Relaxed structures: Au2In

Hydrostatic pressure was applied to Au2In. The atoms and the lattice relaxed at each pressure.

Au2In (P63/mmc), at 5 GPa, relaxed in r2SCAN (VASP):
{"group": "P6_3/mmc", "cell": {"a": 4.725, "c": 5.7}, "sites": [["Au", "2a", 0, 0, 0], ["Au", "2c", "1/3", "2/3", 0.25], ["In", "2d", "1/3", "2/3", 0.75]]}

Au2In (P63/mmc), at 5 GPa, relaxed in PBE (VASP):
{"group": "P6_3/mmc", "cell": {"a": 4.764, "c": 5.746}, "sites": [["Au", "2a", 0, 0, 0], ["Au", "2c", "1/3", "2/3", 0.25], ["In", "2d", "1/3", "2/3", 0.75]]}

Au2In (P63/mmc), at 10 GPa, relaxed in r2SCAN (VASP):
{"group": "P6_3/mmc", "cell": {"a": 4.675, "c": 5.639}, "sites": [["Au", "2a", 0, 0, 0], ["Au", "2c", "1/3", "2/3", 0.25], ["In", "2d", "1/3", "2/3", 0.75]]}

Au2In (P63/mmc), at 10 GPa, relaxed in PBE (VASP):
{"group": "P6_3/mmc", "cell": {"a": 4.709, "c": 5.676}, "sites": [["Au", "2a", 0, 0, 0], ["Au", "2c", "1/3", "2/3", 0.25], ["In", "2d", "1/3", "2/3", 0.75]]}

Au2In (P63/mmc), at 15 GPa, relaxed in r2SCAN (VASP):
{"group": "P6_3/mmc", "cell": {"a": 4.634, "c": 5.586}, "sites": [["Au", "2a", 0, 0, 0], ["Au", "2c", "1/3", "2/3", 0.25], ["In", "2d", "1/3", "2/3", 0.75]]}

Au2In (P63/mmc), at 15 GPa, relaxed in PBE (VASP):
{"group": "P6_3/mmc", "cell": {"a": 4.662, "c": 5.619}, "sites": [["Au", "2a", 0, 0, 0], ["Au", "2c", "1/3", "2/3", 0.25], ["In", "2d", "1/3", "2/3", 0.75]]}
